Computed properties of YbNiIn5 (P4/mmm)

This crystal was built from YbCoIn5 (P4/mmm) by replacing Co by Ni.

Structure relaxed by PBEsol in the program VASP. Relaxed separately: the machine-learned potential MACE-MPA-0 and r2SCAN (VASP).

Computing times, on virtual CPUs of a shared Intel Xeon server
Method | k-points | One run
PBEsol (VASP) | 9×9×5 | 3 min on 2 CPUs
r2SCAN (VASP) | 9×9×5 | 4.2 min on 8 CPUs
SCAN+rVV10 (VASP) | 9×9×5 | 11 min on 2 CPUs
MACE-MPA-0 | n/a | under 1 s on 1 CPU
One run is the wall time to compute the 7-atom cell from scratch, at fixed geometry with those k-points, plus any analysis of its bands, orbitals and charges, which differs between methods.

The properties listed below are for a state with no moment on Ni. PBEsol: The 4f electrons are frozen in the core as in Yb2+, so there are no 4f levels or moments. r2SCAN: The 4f electrons are frozen in the core as in Yb2+, so there are no 4f levels or moments. PBEsol (VASP): With the Yb_2 pseudopotential, volumes can be far from those in all-electron runs with the same functional: YbO's is 5% smaller and YbF2's over 10% smaller, while YbS's is 4% larger. r2SCAN (VASP): With the Yb_2 pseudopotential, volumes can be far from those in all-electron runs with the same functional: YbO's is 5% smaller and YbF2's over 10% smaller, while YbS's is 4% larger. The density of states is a broadened average over interpolated bands, and can be 20% or more from the value at the Fermi level itself.

Tetragonal, P4/mmm (No. 123), with a = 4.534 Å, c = 7.354 Å
Ni 1b (0, 0, 1/2)
In 1c (1/2, 1/2, 0), 4i (0, 1/2, 0.302)
Yb 1a (0, 0, 0)

At 0 K, MACE-MPA-0 finds no imaginary vibration in a supercell of 56 atoms.

Formation energy (eV/atom): PBEsol gives −0.339, MACE-MPA-0 gives −0.286, r2SCAN gives −0.387
Volume per atom (Å³): PBEsol gives 21.60, MACE-MPA-0 gives 23.27, r2SCAN gives 22.15
Bulk modulus (GPa): MACE-MPA-0 gives 53
Density of states at E_F (states/eV per atom): PBEsol gives 0.37, r2SCAN gives 0.34

It has no band gap in PBEsol, and the states at the Fermi level are mainly In p and Ni d. In ABINIT, PBEsol gives a density of states at E_F of 0.44 states/eV per atom.